Crystal record: Mn2Os2O7 (Fd-3m)

The starting structure is that of Cd2Re2O7 (Fd-3m), with Cd replaced by Mn, and Re replaced by Os.

VASP relaxed the atoms and the lattice in PBE+U, with PBE PAW potentials (O, Mn_pv, Os), a 520 eV cutoff, Gaussian smearing of 0.05 eV, U = 3.9 eV on Mn d and 4×4×4 k-points along the computed cell's own vectors. r2SCAN was run once at that geometry, with no U, from the same starting spins. The spins are collinear and spin–orbit coupling is left out, so no moment has an orbital part. An atom's moment is the part within a sphere round it, so the atoms' moments needn't add up to the cell's. In a test, such moments on V to Ni lay typically 0.2 to 0.4 μB from measured ordered moments. In a test, a search of spin orders like the one below ended with antiparallel spins for three in four known antiferromagnets, and with parallel ones for seven in eight ferromagnets.

Computing times, on virtual CPUs of a shared Intel Xeon server
Method | k-points | Work | Runs | Total CPU time
PBE+U (VASP) | 4×4×4 | 1 cell of 22 atoms, relaxed | 7 | 7.6 h
r2SCAN (VASP) | 4×4×4 | 1 cell of 22 atoms, fixed geometry | 1 | 48 min
A total includes any relaxation, mostly from another method's geometry, and further runs for band edges, spin states, other properties or references, whose cells and meshes can differ.

A machine-learned potential finds that the relaxed structure, once disturbed, distorts and gains about 5 meV per atom or more. In a metal, r2SCAN tends to overstate moments. The PBE+U formation energy is against the pure elements, each relaxed by the same method but with no U on Mn. It includes the fitted corrections of Wang et al. (2021) that the Materials Project uses: −0.687 eV for each O and −1.668 eV for each Mn. In a test on known compounds, such values lay typically 0.05 eV per atom from measured enthalpies, and over 0.18 in one case of ten. It doesn't show whether the crystal is stable against other compounds.

Property | Method and value
Net spin moment of the 22-atom cell | PBE+U gives 15.81 μB, r2SCAN gives 24.85 μB
Formation energy | PBE+U gives −1.625 eV/atom
Volume | PBE+U gives 11.72 Å³ per atom

In PBE+U the state given has antiparallel spins that don't cancel, and no gap or one of under 0.1 eV. Its spins started with sizes of 5 μB on Mn and 1 μB on Os. The crystal was first relaxed from a start with parallel spins, and two other patterns of signs were then tried at that geometry. The first state is the one given. The nearest other had antiparallel spins that cancel, and lay 7 meV per atom of Mn or Os above it. So small a difference leaves the true order open. The relaxation kept the symmetry of the atoms and their starting spins. Any distortions of under 0.02 Å were then averaged out. r2SCAN reached another spin state than PBE+U did.

The crystal is cubic, Fd-3m (No. 227, origin choice 1), with a = 10.104 Å. These and the sites are of the conventional cell, and the computed one has 22 atoms.

Element | Site | Position | Spin moment in PBE+U (μB) | Spin moment in r2SCAN (μB)
O | 8a | 0, 0, 0 | −0.09 | −0.01
O | 48f | 0, 0, 0.2981 | −0.05 | 0.11
Mn | 16c | 0.1250, 0.1250, 0.1250 | 4.61 | 4.53
Os | 16d | 0.1250, 0.1250, 0.6250 | −0.62 | 1.10